Computed properties of CaLa2Ga (P4mm)

This crystal was modelled from CaLa2Zn (P4mm) by replacing Zn by Ga.

Structure relaxed by r2SCAN in our DFT code. Relaxed separately: PBEsol (our DFT code).

Computing times, on virtual CPUs of a shared AMD EPYC server
Method | k-points | One run
r2SCAN (our DFT code) | 10×10×4 | 51 s on 1 CPU
r2SCAN (VASP) | 10×10×4 | not given
PBEsol (our DFT code) | 10×10×4 | 35 s on 1 CPU
SCAN (VASP) | 10×10×4 | not given
HSE06 (our DFT code) | 8×8×3 | 71 s on 2 CPUs
HISS (our DFT code) | 8×8×3 | 77 s on 2 CPUs
One run is the wall time to compute the 4-atom cell from scratch, at fixed geometry with those k-points, plus any analysis of its bands, orbitals and charges, which differs between methods.

The plasma energy is the unscreened one, from the bands' slopes on the Fermi surface, which was sampled on a fine grid of its own, and not on the k-mesh. It is not the plasmon's energy, which is shifted by transitions between bands. Among metals that have been measured, Drude fits to optical data mostly come within 10% of such values for simple and noble metals. They are up to about 40% lower for transition metals and their compounds, and lower still for strongly correlated ones. The mean over directions is a root mean square, and can be far from the value in any one direction: here the values in the basal plane and along c differ by a factor of up to 2.1. The product ρλ of resistivity and mean free path follows from the Fermi surface alone, which was sampled on a fine grid of its own, and not on the k-mesh. It assumes one mean free path λ for all electrons, and gives neither ρ nor λ by itself. The smaller it is, the less resistivity a thin film's or wire's surfaces add. As a guide to real films it is rough: among metals that have been measured, fits to resistivity against thickness match it for some, and are larger for most, at times tenfold. The mean over directions is a harmonic one, and can be far from the value in any one direction: here the values in the basal plane and along c differ by a factor of up to 3.5.

data_CaLa2Ga
_symmetry_space_group_name_H-M 'P4mm'
_symmetry_Int_Tables_number 99
_cell_length_a 3.644
_cell_length_b 3.644
_cell_length_c 9.834
_cell_angle_alpha 90
_cell_angle_beta 90
_cell_angle_gamma 90
loop_
_atom_site_label
_atom_site_fract_x
_atom_site_fract_y
_atom_site_fract_z
Ca1 0 0 0.0054
Ga1 0.5 0.5 0.1926
La1 0 0 0.3878
La2 0.5 0.5 0.6888

At 0 K, PBEsol finds an imaginary vibration in a supercell of 128 atoms, which may only come from too few k-points.

Property | r2SCAN | PBEsol
Formation energy (eV/atom) | −0.260 | −0.224
Volume per atom (Å³) | 32.64 | 30.25
Drude plasma energy (mean over directions), in eV | 2.53 | 3.36
Resistivity times mean free path, ρλ (mean over directions), in 10⁻¹⁶ Ω m² | 27.3 | 16.4

It has no band gap in r2SCAN, and the states at the Fermi level are mainly La d. It has none in HSE06 or HISS either.